Relaxed structures: SnBiSbS4

Sheets with different numbers of (0001) layers were taken from layered SnBiSbS4, stacked as in the bulk. Each sheet stands free in vacuum, and its atoms and in-plane lattice relaxed.

A sheet of SnBiSbS4 (R3m), 1 layer, relaxed in rVV10:
7
Lattice="4.0498 0 0 -2.0249 3.5073 0 0 0 23.0628" pbc="T T F"
S 0 0 6.479
Bi 0 2.338 7.94
S 2.025 1.169 9.867
Sn 0 0 11.621
S 0 2.338 13.362
Sb 2.025 1.169 15.207
S 0 0 16.584

A sheet of SnBiSbS4 (R3m), 2 layers, relaxed in rVV10:
14
Lattice="4.0574 0 0 -2.0287 3.5138 0 0 0 35.7313" pbc="T T F"
S 0 0 6.479
Bi 0 2.343 7.936
S 2.029 1.171 9.861
Sn 0 0 11.609
S 0 2.343 13.347
Sb 2.029 1.171 15.185
S 0 0 16.565
S 0 2.343 19.166
Bi 2.029 1.171 20.631
S 0 0 22.549
Sn 0 2.343 24.301
S 2.029 1.171 26.036
Sb 0 0 27.88
S 0 2.343 29.253
